Relaxed structures: TiMoRu2

In TiMoRu2, every Mo atom was replaced by Nb or W. Each began in the structure of TiMoRu2, and the atoms and the lattice relaxed within its symmetry.

TiNbRu2 (P4/mmm), held on the lattice of TiMoRu2, relaxed in PBEsol (GPAW):
{"group": "P4/mmm", "cell": {"a": 2.952, "c": 6.543}, "sites": [["Nb", "1c", 0.5, 0.5, 0], ["Ru", "2g", 0, 0, 0.2673], ["Ti", "1d", 0.5, 0.5, 0.5]]}
